Co4Ti3Fe (Im-3m)

This crystal was built from CoFe (Pm-3m) by replacing 75% of the Fe by Mn in an ordered pattern, then replacing Mn by Ti.

Method
The DFT code relaxed the cell in r2SCAN, with the DFT code's soft PAW datasets, plane waves to 500 eV, Gaussian smearing of 0.1 eV. A copy was also relaxed with PBEsol and the machine-learned potential SevenNet-l3i5.

Computing times, on virtual CPUs of a shared AMD EPYC server
Method | k-points | One run
r2SCAN | 9×9×9 | 73 s on 1 CPU
PBEsol | 9×9×9 | 45 s on 1 CPU
r2SCAN (second run) | 9×9×9 | 36 s on 1 CPU
SevenNet-l3i5 | n/a | under 1 s on 1 CPU
PBEsol+DMFT (w2dynamics) | 14×14×14 | not given
One run is the wall time to compute the 8-atom cell from scratch, at fixed geometry with those k-points, plus any analysis of its bands, orbitals and charges, which differs between methods. DMFT's k-points and times are for primitive cells, which can have fewer atoms, and one run covers its bands and all the iterations of its loop.

r2SCAN tends to overstate a metal's moments. The density of states is a broadened average over interpolated bands, and can be 20% or more from the value at the Fermi level itself. Bulk Co4Ti3Fe was computed with parallel spins. At its relaxed geometry under PBEsol, one antiparallel start ends within 15 meV per magnetic atom, so the true order is left open. That test may not hold for r2SCAN, which finds much larger moments.

Structure
data_Co4Ti3Fe
_symmetry_space_group_name_H-M 'Im-3m'
_symmetry_Int_Tables_number 229
_cell_length_a 5.9
_cell_length_b 5.9
_cell_length_c 5.9
_cell_angle_alpha 90
_cell_angle_beta 90
_cell_angle_gamma 90
loop_
_atom_site_label
_atom_site_fract_x
_atom_site_fract_y
_atom_site_fract_z
Ti1 0 0 0.5
Fe1 0 0 0
Co1 0.25 0.25 0.25

Properties
Property | Method and value
Formation energy (eV/atom) | r2SCAN gives −0.338, PBEsol gives −0.289, SevenNet-l3i5 gives −0.367
Spin moment per atom (μB) | r2SCAN gives 0.94, PBEsol gives 0.61
Volume per atom (Å³) | r2SCAN gives 12.84, PBEsol gives 12.08, SevenNet-l3i5 gives 12.48
Bulk modulus (GPa) | PBEsol gives 184, SevenNet-l3i5 gives 169
Density of states at E_F (states/eV per atom) | r2SCAN gives 0.57, PBEsol gives 1.52

It has no band gap in r2SCAN. The hybrid HSE06 in a DFT program has no result, as its electronic state failed the program's own checks. Dynamical mean-field theory (PBEsol+DMFT in w2dynamics; U = 7.3 eV and J = 0.88 eV on Co d; U = 6.6 eV and J = 0.82 eV on Fe d; U = 3.7 eV and J = 0.57 eV on Ti d) describes the paramagnet at 600 K. Such results depend on U and J. The paramagnet is a bad metal, in which d electrons of Fe scatter too strongly to form quasiparticles, so it has no mass enhancement. It has unscreened d moments of up to 2.4 μB.

Stability
At 0 K, r2SCAN finds no imaginary vibration at the zone centre, though SevenNet-l3i5 finds it unstable, with imaginary vibration at the zone centre (down to 63i cm⁻¹).